Tetragonal Li2Gd2FeGa8 from first principles

The starting structure is that of La2NiGa10 (I4/mmm), with La replaced by Gd, Ni replaced by Fe, and the Ga on one of its sites replaced by Li.

Method
VASP relaxed the atoms and the lattice in PBE+U, with PBE PAW potentials (Li_sv, Fe_pv, Ga_d, Gd), a 520 eV cutoff, Gaussian smearing of 0.1 eV, U = 6 eV on Gd f and 6×6×6 k-points along the computed cell's own vectors. The spins are collinear and spin–orbit coupling is left out, so no moment has an orbital part. An atom's moment is the part within a sphere round it, so the atoms' moments needn't add up to the cell's. In a test, such moments on V to Ni lay typically 0.2 to 0.4 μB from measured ordered moments. In a test, a search of spin orders like the one below ended with antiparallel spins for three in four known antiferromagnets, and with parallel ones for seven in eight ferromagnets.

Computing times, on virtual CPUs of a shared server
Method | k-points | Work | Runs | Total CPU time
PBE+U (VASP) | 6×6×6 | 1 cell of 13 atoms, relaxed | 6 | 72 h
A total includes any relaxation, mostly from another method's geometry, and further runs for band edges, spin states, other properties or references, whose cells and meshes can differ.

The PBE+U formation energy is against the pure elements, each relaxed by the same method, and has no fitted corrections. In a test on known compounds, such values lay typically 0.05 eV per atom from measured enthalpies, and over 0.18 in one case of ten. It doesn't show whether the crystal is stable against other compounds.

Structure
The crystal is tetragonal (I4/mmm). Its 13-atom cell in fractional coordinates:
a, b, c = 4.25, 4.25, 13.385 Å; α, β, γ = 99.13°, 80.87°, 90°
Li 0.7965 0.2035 0.4069
Li 0.2035 0.7965 0.5931
Fe 0.5 0.5 0
Ga 0.75 0.75 0.5
Ga 0.25 0.25 0.5
Ga 0.5508 0.9492 0.8983
Ga 0.0508 0.4492 0.8983
Ga 0.4492 0.0508 0.1017
Ga 0.9492 0.5508 0.1017
Ga 0.8864 0.1136 0.2272
Ga 0.1136 0.8864 0.7728
Gd 0.6455 0.3545 0.709
Gd 0.3545 0.6455 0.291

Spin moments in μB, in the same order of atoms:
PBE+U: 0.00 0.00 −1.51 −0.01 −0.01 0.01 0.01 0.01 0.01 −0.04 −0.04 6.94 6.94

Results
Property | Method and value
Net spin moment of the 13-atom cell | PBE+U gives 12.92 μB
Formation energy | PBE+U gives −0.323 eV/atom
Volume | PBE+U gives 18.12 Å³ per atom

In PBE+U the state given has antiparallel spins that don't cancel, and no gap or one of under 0.1 eV. Its spins started with sizes of 3 μB on Fe and 7 μB on Gd. The crystal was first relaxed from a start with the spin of Gd opposed to those of the 3d metals, and one other pattern of signs was then tried at that geometry. The first state is the one given. The other had parallel spins, with a net moment of 15.47 μB for this cell, and lay 23 meV per atom of Fe or Gd above it. An order that wasn't tried may lie lower. The relaxation kept the symmetry of the atoms and their starting spins. Any distortions of under 0.02 Å were then averaged out.